Relaxed structures: SnO2

Biaxial strain was applied to SnO2 in the (0001) plane. Positive strain is tensile. The atoms and the rest of the lattice relaxed, so that the only stress is the imposed one.

SnO2 (P63mc), +1.5% biaxial strain in the (0001) plane, relaxed in PBE+D3(BJ) (VASP):
{"group": "P6_3mc", "cell": {"a": 3.28, "c": 8.608}, "sites": [["O", "2a", 0, 0, 0.0116], ["O", "2b", "1/3", "2/3", 0.239], ["Sn", "2b", "1/3", "2/3", 0.6243]]}

SnO2 (P63mc), +3% biaxial strain in the (0001) plane, relaxed in PBE+D3(BJ) (VASP):
{"group": "P6_3mc", "cell": {"a": 3.329, "c": 8.376}, "sites": [["O", "2a", 0, 0, 0.0115], ["O", "2b", "1/3", "2/3", 0.2396], ["Sn", "2b", "1/3", "2/3", 0.6239]]}

SnO2 (P63mc), +4.5% biaxial strain in the (0001) plane, relaxed in PBE+D3(BJ) (VASP) (doubtful):
{"group": "P6_3mc", "cell": {"a": 3.377, "c": 8.086}, "sites": [["O", "2a", 0, 0, 0.011], ["O", "2b", "1/3", "2/3", 0.2411], ["Sn", "2b", "1/3", "2/3", 0.623]]}

SnO2 (P63mc), +4.5% biaxial strain in the (0001) plane, other dimensions held, relaxed in PBE+D3(BJ) (VASP):
{"group": "P6_3mc", "cell": {"a": 3.377, "c": 8.804}, "sites": [["O", "2a", 0, 0, 0.0181], ["O", "2b", "1/3", "2/3", 0.2325], ["Sn", "2b", "1/3", "2/3", 0.6243]]}
